Relaxed structures: NbWMo2Si8

One point defect at a time was put into NbWMo2Si8: Si-on-Mo antisite; Nb-on-Mo antisite; W-on-Mo antisite. The perfect cell has 24 atoms. Its lattice was held, and the atoms relaxed.

NbWMo2Si8 (I4/mmm), relaxed in r2SCAN-L (VASP):
{"group": "I4/mmm", "cell": {"a": 4.566, "c": 15.842}, "sites": [["Mo", "4d", 0, 0.5, 0.25], ["Nb", "2a", 0, 0, 0], ["Si", "4e", 0, 0, 0.168], ["Si", "4e", 0, 0, 0.3317], ["Si", "8g", 0, 0.5, 0.0838], ["W", "2b", 0, 0, 0.5]]}

A neutral Si-on-Mo antisite in NbWMo2Si8 (I4/mmm), 24-atom cell, relaxed in r2SCAN (VASP):
{"group": "C222", "cell": {"a": 6.44, "b": 15.823, "c": 6.44}, "sites": [["Mo", "2a", 0, 0, 0], ["Mo", "2b", 0, 0.5, 0], ["Mo", "2c", 0, 0.5, 0.5], ["Nb", "4k", 0.25, 0.25, 0.7491], ["Si", "2d", 0, 0, 0.5], ["Si", "4g", 0, 0.1657, 0], ["Si", "4g", 0, 0.3329, 0], ["Si", "4h", 0, 0.1675, 0.5], ["Si", "4h", 0, 0.334, 0.5], ["Si", "8l", 0.2444, 0.4167, 0.7567], ["Si", "8l", 0.2445, 0.4175, 0.2435], ["W", "4k", 0.25, 0.25, 0.2504]]}

A neutral Si-on-Mo antisite in NbWMo2Si8 (I4/mmm), 24-atom cell, relaxed in PBEsol (VASP):
{"group": "C222", "cell": {"a": 6.416, "b": 15.828, "c": 6.416}, "sites": [["Mo", "2a", 0, 0, 0], ["Mo", "2c", 0, 0.5, 0.5], ["Mo", "2d", 0, 0, 0.5], ["Nb", "4k", 0.25, 0.25, 0.7506], ["Si", "2b", 0, 0.5, 0], ["Si", "4g", 0, 0.1659, 0], ["Si", "4g", 0, 0.3324, 0], ["Si", "4h", 0, 0.167, 0.5], ["Si", "4h", 0, 0.3345, 0.5], ["Si", "8l", 0.2446, 0.0834, 0.7436], ["Si", "8l", 0.2448, 0.0827, 0.2563], ["W", "4k", 0.25, 0.25, 0.2497]]}

A neutral Si-on-Mo antisite in NbWMo2Si8 (I4/mmm), 24-atom cell, relaxed in r2SCAN-L (VASP):
{"group": "C222", "cell": {"a": 6.458, "b": 15.842, "c": 6.458}, "sites": [["Mo", "2a", 0, 0, 0], ["Mo", "2b", 0, 0.5, 0], ["Mo", "2c", 0, 0.5, 0.5], ["Nb", "4k", 0.25, 0.25, 0.7492], ["Si", "2d", 0, 0, 0.5], ["Si", "4g", 0, 0.1655, 0], ["Si", "4g", 0, 0.3331, 0], ["Si", "4h", 0, 0.1679, 0.5], ["Si", "4h", 0, 0.3341, 0.5], ["Si", "8l", 0.2443, 0.4169, 0.7569], ["Si", "8l", 0.2446, 0.4176, 0.2434], ["W", "4k", 0.25, 0.25, 0.2504]]}

A neutral Nb-on-Mo antisite in NbWMo2Si8 (I4/mmm), 24-atom cell, relaxed in r2SCAN (VASP):
{"group": "C222", "cell": {"a": 6.44, "b": 15.823, "c": 6.44}, "sites": [["Mo", "2a", 0, 0, 0], ["Mo", "2b", 0, 0.5, 0], ["Mo", "2c", 0, 0.5, 0.5], ["Nb", "2d", 0, 0, 0.5], ["Nb", "4k", 0.25, 0.25, 0.7506], ["Si", "4g", 0, 0.166, 0], ["Si", "4g", 0, 0.3337, 0], ["Si", "4h", 0, 0.1664, 0.5], ["Si", "4h", 0, 0.3335, 0.5], ["Si", "8l", 0.2477, 0.4174, 0.7523], ["Si", "8l", 0.248, 0.4177, 0.2481], ["W", "4k", 0.25, 0.25, 0.2492]]}

A neutral Nb-on-Mo antisite in NbWMo2Si8 (I4/mmm), 24-atom cell, relaxed in PBEsol (VASP):
{"group": "C222", "cell": {"a": 6.416, "b": 15.828, "c": 6.416}, "sites": [["Mo", "2a", 0, 0, 0], ["Mo", "2c", 0, 0.5, 0.5], ["Mo", "2d", 0, 0, 0.5], ["Nb", "2b", 0, 0.5, 0], ["Nb", "4k", 0.25, 0.25, 0.7494], ["Si", "4g", 0, 0.1664, 0], ["Si", "4g", 0, 0.3337, 0], ["Si", "4h", 0, 0.1662, 0.5], ["Si", "4h", 0, 0.334, 0.5], ["Si", "8l", 0.2479, 0.0827, 0.7479], ["Si", "8l", 0.2482, 0.0823, 0.2518], ["W", "4k", 0.25, 0.25, 0.2508]]}

A neutral Nb-on-Mo antisite in NbWMo2Si8 (I4/mmm), 24-atom cell, relaxed in r2SCAN-L (VASP):
{"group": "C222", "cell": {"a": 6.458, "b": 15.842, "c": 6.458}, "sites": [["Mo", "2a", 0, 0, 0], ["Mo", "2b", 0, 0.5, 0], ["Mo", "2c", 0, 0.5, 0.5], ["Nb", "2d", 0, 0, 0.5], ["Nb", "4k", 0.25, 0.25, 0.7507], ["Si", "4g", 0, 0.1661, 0], ["Si", "4g", 0, 0.3337, 0], ["Si", "4h", 0, 0.1665, 0.5], ["Si", "4h", 0, 0.3335, 0.5], ["Si", "8l", 0.2477, 0.4175, 0.7523], ["Si", "8l", 0.248, 0.4178, 0.2482], ["W", "4k", 0.25, 0.25, 0.2492]]}

A neutral W-on-Mo antisite in NbWMo2Si8 (I4/mmm), 24-atom cell, relaxed in r2SCAN (VASP):
{"group": "C222", "cell": {"a": 6.44, "b": 15.823, "c": 6.44}, "sites": [["Mo", "2a", 0, 0, 0], ["Mo", "2b", 0, 0.5, 0], ["Mo", "2c", 0, 0.5, 0.5], ["Nb", "4k", 0.25, 0.25, 0.7501], ["Si", "4g", 0, 0.1661, 0], ["Si", "4g", 0, 0.3336, 0], ["Si", "4h", 0, 0.1662, 0.5], ["Si", "4h", 0, 0.3338, 0.5], ["Si", "8l", 0.2496, 0.4178, 0.7504], ["Si", "8l", 0.2498, 0.4181, 0.2498], ["W", "2d", 0, 0, 0.5], ["W", "4k", 0.25, 0.25, 0.2499]]}

A neutral W-on-Mo antisite in NbWMo2Si8 (I4/mmm), 24-atom cell, relaxed in PBEsol (VASP):
{"group": "C222", "cell": {"a": 6.416, "b": 15.828, "c": 6.416}, "sites": [["Mo", "2a", 0, 0, 0], ["Mo", "2c", 0, 0.5, 0.5], ["Mo", "2d", 0, 0, 0.5], ["Nb", "4k", 0.25, 0.25, 0.7499], ["Si", "4g", 0, 0.1661, 0], ["Si", "4g", 0, 0.3338, 0], ["Si", "4h", 0, 0.1663, 0.5], ["Si", "4h", 0, 0.334, 0.5], ["Si", "8l", 0.2495, 0.0823, 0.7495], ["Si", "8l", 0.2496, 0.0819, 0.2504], ["W", "2b", 0, 0.5, 0], ["W", "4k", 0.25, 0.25, 0.2501]]}

A neutral W-on-Mo antisite in NbWMo2Si8 (I4/mmm), 24-atom cell, relaxed in r2SCAN-L (VASP):
{"group": "C222", "cell": {"a": 6.458, "b": 15.842, "c": 6.458}, "sites": [["Mo", "2a", 0, 0, 0], ["Mo", "2b", 0, 0.5, 0], ["Mo", "2c", 0, 0.5, 0.5], ["Nb", "4k", 0.25, 0.25, 0.7501], ["Si", "4g", 0, 0.1662, 0], ["Si", "4g", 0, 0.3336, 0], ["Si", "4h", 0, 0.1663, 0.5], ["Si", "4h", 0, 0.3338, 0.5], ["Si", "8l", 0.2496, 0.4179, 0.7504], ["Si", "8l", 0.2498, 0.4182, 0.2497], ["W", "2d", 0, 0, 0.5], ["W", "4k", 0.25, 0.25, 0.2499]]}
